Relaxed structures: ScTeSe

In ScTeSe, every Sc atom was replaced by Al or In. Each began in the structure of ScTeSe, and the atoms and the lattice relaxed within its symmetry.

ScTeSe (Cm), relaxed in SG4 (VASP):
{"group": "Cm", "cell": {"a": 14.236, "b": 3.738, "c": 5.641, "beta": 113.13}, "sites": [["Sc", "2a", 0.1297, 0.5, 0.6112], ["Sc", "2a", 0.3612, 0, 0.3561], ["Se", "2a", 0.2144, 0.5, 0.2115], ["Se", "2a", 0.4997, 0.5, 0.2641], ["Te", "2a", 0.0018, 0, 0.7662], ["Te", "2a", 0.2933, 0, 0.7909]]}

ScTeSe (Cm), relaxed in LDA (CP2K):
{"group": "Cm", "cell": {"a": 14.169, "b": 3.729, "c": 5.647, "beta": 113.09}, "sites": [["Sc", "2a", 0.1289, 0.5, 0.607], ["Sc", "2a", 0.3613, 0, 0.3573], ["Se", "2a", 0.2162, 0.5, 0.2162], ["Se", "2a", 0.4998, 0.5, 0.2648], ["Te", "2a", 0.0025, 0, 0.7641], ["Te", "2a", 0.2913, 0, 0.7906]]}

AlTeSe (P1), relaxed in LDA (CP2K):
6
Lattice="3.7592 0.0538 0.014 0.0859 5.5956 -0.6433 -1.9028 -3.5535 7.2456" pbc="T T T"
Te 0.185 1.626 0.34
Al 2.032 2.341 2.236
Te 1.759 -0.527 2.621
Se 0.116 2.48 3.94
Al -0.075 0.052 4.508
Se 1.81 0.315 6.204

AlTeSe (P1), held on the lattice of ScTeSe, relaxed in PBEsol (our DFT code):
6
Lattice="3.7665 -0.0002 0 -0.0003 5.639 0.0123 -1.8831 -2.8056 6.5596" pbc="T T T"
Te 3.367 1.666 0.498
Al 1.669 2.55 2.31
Te 2.098 -0.256 2.599
Se -0.13 2.879 3.916
Al 0.247 0.547 4.419
Se -1.602 1.113 5.974

AlTeSe (P1), held on the lattice of ScTeSe, relaxed in SG4 (VASP):
6
Lattice="3.7373 -0.0001 0.0001 -0.0001 5.6414 0.0118 -1.8685 -2.8074 6.5407" pbc="T T T"
Te 3.342 1.664 0.484
Al 1.643 2.537 2.301
Te 2.091 -0.259 2.583
Se -0.144 2.887 3.911
Al 0.255 0.549 4.408
Se -1.58 1.124 5.97

AlTeSe (P1), held on the lattice of ScTeSe, relaxed in HSE06 (our DFT code):
6
Lattice="3.9019 0.0005 0 0.0007 5.5906 0.0033 -1.9514 -2.7927 6.6712" pbc="T T T"
Te 3.43 1.681 0.53
Al 1.797 2.591 2.379
Te 2.152 -0.239 2.675
Se -0.067 2.821 3.945
Al 0.233 0.506 4.481
Se -1.692 1.036 6.012

AlTeSe (P1), held on the lattice of ScTeSe, relaxed in LDA (CP2K):
6
Lattice="3.7287 0 0 -0.0001 5.645 0.0138 -1.8643 -2.8069 6.5142" pbc="T T T"
Te 3.345 1.673 0.476
Al 1.66 2.521 2.288
Te 2.07 -0.262 2.604
Se -0.127 2.873 3.879
Al 0.238 0.568 4.396
Se -1.593 1.141 5.942
